Relaxed structures: CuSn4AuBi4

Films of CuSn4AuBi4 with (100) faces were cut to different thicknesses. Each has the bulk's composition, and bare surfaces. Indices refer to the conventional cell of the ordered crystal (C2). The in-plane lattice was held at the bulk's, and all atoms relaxed.

The (100) surface of CuSn4AuBi4 (C2), 6.6 Å film, relaxed in PBE:
20
Lattice="6.6083 0 0 0 12.6628 0 0 0 18.6012" pbc="T T F"
Sn 4.812 8.521 6.109
Bi 5.082 4.287 6.637
Au 6.563 6.671 7.108
Sn 2.189 8.173 7.541
Bi 2.047 4.622 7.695
Bi 5.341 11.108 7.689
Sn 5.576 1.643 8.01
Bi 1.647 10.978 8.868
Cu 3.647 0.182 9.077
Sn 5.02 8.147 9.232
Sn 1.606 1.816 9.37
Cu 2.979 6.514 9.524
Bi 4.979 4.646 9.733
Sn 1.051 7.974 10.591
Bi 1.285 4.776 10.912
Bi 4.579 10.953 10.906
Sn 4.438 1.842 11.06
Au 0.063 0.34 11.493
Bi 1.544 10.619 11.964
Sn 1.814 2.189 12.492

The (100) surface of CuSn4AuBi4 (C2), 9.9 Å film, relaxed in PBE:
30
Lattice="6.6083 0 0 0 12.6628 0 0 0 21.9068" pbc="T T F"
Bi 5.01 11.325 6.642
Bi 4.706 4.839 6.666
Sn 4.44 8.325 7.141
Sn 5.338 1.919 7.368
Au 6.517 6.723 7.903
Cu 3.415 0.3 8.212
Bi 1.091 11.417 8.301
Sn 1.48 2.072 8.545
Bi 2.207 5.04 8.516
Sn 1.87 8.48 8.594
Bi 4.422 10.667 9.653
Bi 5.403 4.377 9.754
Sn 4.729 1.343 10.428
Sn 5.172 7.641 10.426
Cu 3.316 5.742 10.953
Au 0.012 11.987 10.953
Sn 1.903 1.343 11.479
Sn 1.46 7.641 11.481
Bi 1.229 4.377 12.153
Bi 2.21 10.667 12.254
Sn 4.762 8.48 13.313
Sn 5.152 2.072 13.361
Bi 4.425 5.04 13.391
Bi 5.541 11.417 13.605
Cu 3.217 0.3 13.694
Au 0.115 6.723 14.004
Sn 1.294 1.919 14.539
Sn 2.192 8.325 14.766
Bi 1.926 4.839 15.24
Bi 1.622 11.325 15.265

The (100) surface of CuSn4AuBi4 (C2), 13.2 Å film, relaxed in PBE:
40
Lattice="6.6083 0 0 0 12.6628 0 0 0 25.2124" pbc="T T F"
Bi 4.639 4.845 6.427
Bi 5.335 11.295 6.597
Sn 4.488 8.271 6.81
Sn 5.433 1.94 7.173
Au 6.598 6.611 7.669
Cu 3.499 0.212 7.996
Bi 2.21 4.817 8.468
Bi 1.26 11.19 8.516
Sn 2.136 8.076 8.731
Sn 1.383 1.714 8.808
Bi 5.282 4.585 9.76
Bi 4.671 10.972 9.784
Sn 5.286 7.92 9.888
Sn 4.485 1.625 10.118
Cu 3.194 6.354 10.805
Au 0.162 0.191 11.001
Sn 1.145 7.966 11.791
Bi 1.172 4.73 12.011
Sn 2.278 1.656 12.206
Bi 2.237 11.035 12.222
Bi 4.401 4.704 12.99
Sn 4.36 7.987 13.007
Bi 5.466 11.061 13.201
Sn 5.493 1.635 13.422
Au 6.476 6.522 14.211
Cu 3.444 0.022 14.408
Sn 2.153 7.956 15.095
Sn 1.351 1.588 15.324
Bi 1.967 4.64 15.428
Bi 1.356 10.916 15.452
Sn 5.255 8.046 16.405
Sn 4.502 1.744 16.482
Bi 5.378 4.858 16.696
Bi 4.428 11.148 16.744
Cu 3.139 6.543 17.217
Au 0.04 0.28 17.543
Sn 1.205 8.271 18.04
Sn 2.15 1.94 18.403
Bi 1.303 4.963 18.615
Bi 1.999 11.176 18.785
